Relaxed structures: CsNa2YCl6

In CsNa2YCl6, every Y atom was replaced by Sc, In or La. Each began in the structure of CsNa2YCl6, and the atoms and the lattice relaxed within its symmetry.

CsNa2YCl6 (R3), relaxed in r2SCAN (our DFT code):
{"group": "R3", "cell": {"a": 7.198, "c": 19.801}, "sites": [["Cl", "9b", 0.005, 0.3208, 0.4508], ["Cl", "9b", 0.1277, 0.7775, 0.2741], ["Cs", "3a", 0, 0, 0.9796], ["Na", "3a", 0, 0, 0.1923], ["Na", "3a", 0, 0, 0.7124], ["Y", "3a", 0, 0, 0.5193]]}

CsNa2YCl6 (R3), relaxed in r2SCAN+D3(BJ)-ATM (our DFT code):
{"group": "R3", "cell": {"a": 7.145, "c": 19.625}, "sites": [["Cl", "9b", 0.0147, 0.5521, 0.0583], ["Cl", "9b", 0.0156, 0.3442, 0.2161], ["Cs", "3a", 0, 0, 0.0218], ["Na", "3a", 0, 0, 0.2875], ["Na", "3a", 0, 0, 0.8085], ["Y", "3a", 0, 0, 0.4805]]}

CsNa2YCl6 (R3), relaxed in HISS (our DFT code):
{"group": "R3", "cell": {"a": 7.241, "c": 19.901}, "sites": [["Cl", "9b", 0.0039, 0.3173, 0.4506], ["Cl", "9b", 0.119, 0.7639, 0.2721], ["Cs", "3a", 0, 0, 0.985], ["Na", "3a", 0, 0, 0.1943], ["Na", "3a", 0, 0, 0.7125], ["Y", "3a", 0, 0, 0.5183]]}

CsNa2YCl6 (R3), relaxed in HSE06 (VASP):
{"group": "R3", "cell": {"a": 7.262, "c": 19.972}, "sites": [["Cl", "9b", 0.0048, 0.3171, 0.4509], ["Cl", "9b", 0.1208, 0.7659, 0.2722], ["Cs", "3a", 0, 0, 0.9836], ["Na", "3a", 0, 0, 0.194], ["Na", "3a", 0, 0, 0.7126], ["Y", "3a", 0, 0, 0.5187]]}

CsNa2ScCl6 (R3), relaxed in PBEsol (our DFT code):
{"group": "R3", "cell": {"a": 7.04, "c": 19.41}, "sites": [["Cl", "9b", 0.0239, 0.5624, 0.062], ["Cl", "9b", 0.0417, 0.3644, 0.2142], ["Cs", "3a", 0, 0, 0.0195], ["Na", "3a", 0, 0, 0.2854], ["Na", "3a", 0, 0, 0.8109], ["Sc", "3a", 0, 0, 0.4774]]}

CsNa2ScCl6 (R3), relaxed in LDA (VASP):
{"group": "R3", "cell": {"a": 6.835, "c": 18.928}, "sites": [["Cl", "9b", 0.0157, 0.5451, 0.0591], ["Cl", "9b", 0.0366, 0.3614, 0.2156], ["Cs", "3a", 0, 0, 0.0225], ["Na", "3a", 0, 0, 0.2852], ["Na", "3a", 0, 0, 0.814], ["Sc", "3a", 0, 0, 0.4761]]}

CsNa2ScCl6 (R3), relaxed in HISS (our DFT code):
{"group": "R3", "cell": {"a": 7.126, "c": 19.616}, "sites": [["Cl", "9b", 0.028, 0.573, 0.0641], ["Cl", "9b", 0.0441, 0.3639, 0.2141], ["Cs", "3a", 0, 0, 0.0144], ["Na", "3a", 0, 0, 0.2859], ["Na", "3a", 0, 0, 0.8083], ["Sc", "3a", 0, 0, 0.4786]]}

CsNa2ScCl6 (R3), relaxed in HSE06 (VASP):
{"group": "R3", "cell": {"a": 7.148, "c": 19.715}, "sites": [["Cl", "9b", 0.0139, 0.3031, 0.4529], ["Cl", "9b", 0.1241, 0.7633, 0.2696], ["Cs", "3a", 0, 0, 0.9836], ["Na", "3a", 0, 0, 0.1914], ["Na", "3a", 0, 0, 0.7141], ["Sc", "3a", 0, 0, 0.5217]]}

CsNa2InCl6 (R3), relaxed in r2SCAN (our DFT code):
{"group": "R3", "cell": {"a": 7.117, "c": 19.623}, "sites": [["Cl", "9b", 0.0156, 0.3085, 0.4524], ["Cl", "9b", 0.128, 0.7756, 0.2725], ["Cs", "3a", 0, 0, 0.9787], ["In", "3a", 0, 0, 0.5227], ["Na", "3a", 0, 0, 0.1892], ["Na", "3a", 0, 0, 0.7131]]}

CsNa2InCl6 (R3), relaxed in LDA (VASP):
{"group": "R3", "cell": {"a": 6.888, "c": 19.034}, "sites": [["Cl", "9b", 0.0122, 0.5475, 0.0583], ["Cl", "9b", 0.0329, 0.3577, 0.2163], ["Cs", "3a", 0, 0, 0.022], ["In", "3a", 0, 0, 0.4765], ["Na", "3a", 0, 0, 0.2862], ["Na", "3a", 0, 0, 0.8132]]}

CsNa2InCl6 (R3), relaxed in HISS (our DFT code):
{"group": "R3", "cell": {"a": 7.159, "c": 19.685}, "sites": [["Cl", "9b", 0.0141, 0.304, 0.4522], ["Cl", "9b", 0.1178, 0.7582, 0.2696], ["Cs", "3a", 0, 0, 0.9864], ["In", "3a", 0, 0, 0.5209], ["Na", "3a", 0, 0, 0.1925], ["Na", "3a", 0, 0, 0.713]]}

CsNa2LaCl6 (R3), relaxed in LDA (VASP):
{"group": "R3", "cell": {"a": 7.107, "c": 19.038}, "sites": [["Cl", "9b", 0.0042, 0.3529, 0.5507], ["Cl", "9b", 0.0121, 0.55, 0.0549], ["Cs", "3a", 0, 0, 0.0242], ["La", "3a", 0, 0, 0.4879], ["Na", "3a", 0, 0, 0.2886], ["Na", "3a", 0, 0, 0.8044]]}

CsNa2LaCl6 (R3), relaxed in r2SCAN+D3(BJ)-ATM (our DFT code):
{"group": "R3", "cell": {"a": 7.292, "c": 19.538}, "sites": [["Cl", "9b", 0.0008, 0.3482, 0.5497], ["Cl", "9b", 0.0139, 0.5535, 0.056], ["Cs", "3a", 0, 0, 0.0248], ["La", "3a", 0, 0, 0.4874], ["Na", "3a", 0, 0, 0.2887], ["Na", "3a", 0, 0, 0.8039]]}

CsNa2LaCl6 (R3), relaxed in HISS (our DFT code):
{"group": "R3", "cell": {"a": 7.381, "c": 19.924}, "sites": [["Cl", "9b", 0.0085, 0.3355, 0.7833], ["Cl", "9b", 0.1186, 0.7658, 0.2746], ["Cs", "3a", 0, 0, 0.9826], ["La", "3a", 0, 0, 0.5125], ["Na", "3a", 0, 0, 0.198], ["Na", "3a", 0, 0, 0.7112]]}

CsNa2LaCl6 (R3), relaxed in HSE06 (VASP):
{"group": "R3", "cell": {"a": 7.399, "c": 20.04}, "sites": [["Cl", "9b", 0.0011, 0.3392, 0.5498], ["Cl", "9b", 0.019, 0.5658, 0.0588], ["Cs", "3a", 0, 0, 0.0183], ["La", "3a", 0, 0, 0.4867], ["Na", "3a", 0, 0, 0.2885], ["Na", "3a", 0, 0, 0.8026]]}

CsNa2LaCl6 (R3), held on the lattice of CsNa2YCl6, relaxed in r2SCAN (our DFT code):
{"group": "R3", "cell": {"a": 7.198, "c": 19.8}, "sites": [["Cl", "9b", 0.0007, 0.3493, 0.5498], ["Cl", "9b", 0.0109, 0.546, 0.0558], ["Cs", "3a", 0, 0, 0.0236], ["La", "3a", 0, 0, 0.4864], ["Na", "3a", 0, 0, 0.2898], ["Na", "3a", 0, 0, 0.8052]]}

CsNa2LaCl6 (R3), held on the lattice of CsNa2YCl6, relaxed in PBEsol (our DFT code):
{"group": "R3", "cell": {"a": 7.161, "c": 19.687}, "sites": [["Cl", "9b", 0.0134, 0.3369, 0.7829], ["Cl", "9b", 0.1273, 0.7814, 0.277], ["Cs", "3a", 0, 0, 0.9791], ["La", "3a", 0, 0, 0.5138], ["Na", "3a", 0, 0, 0.1948], ["Na", "3a", 0, 0, 0.7108]]}

CsNa2LaCl6 (R3), held on the lattice of CsNa2YCl6, relaxed in LDA (VASP):
{"group": "R3", "cell": {"a": 6.955, "c": 19.177}, "sites": [["Cl", "9b", 0.0037, 0.356, 0.5509], ["Cl", "9b", 0.0069, 0.5377, 0.0539], ["Cs", "3a", 0, 0, 0.0245], ["La", "3a", 0, 0, 0.4869], ["Na", "3a", 0, 0, 0.2899], ["Na", "3a", 0, 0, 0.8059]]}

CsNa2LaCl6 (R3), held on the lattice of CsNa2YCl6, relaxed in HISS (our DFT code):
{"group": "R3", "cell": {"a": 7.244, "c": 19.9}, "sites": [["Cl", "9b", 0.0126, 0.3356, 0.7832], ["Cl", "9b", 0.1245, 0.7767, 0.276], ["Cs", "3a", 0, 0, 0.9809], ["La", "3a", 0, 0, 0.5132], ["Na", "3a", 0, 0, 0.196], ["Na", "3a", 0, 0, 0.7105]]}

CsNa2LaCl6 (R3), held on the lattice of CsNa2YCl6, relaxed in HSE06 (VASP):
{"group": "R3", "cell": {"a": 7.264, "c": 19.971}, "sites": [["Cl", "9b", 0.0103, 0.3348, 0.7834], ["Cl", "9b", 0.1256, 0.7779, 0.276], ["Cs", "3a", 0, 0, 0.9799], ["La", "3a", 0, 0, 0.5139], ["Na", "3a", 0, 0, 0.1955], ["Na", "3a", 0, 0, 0.7107]]}
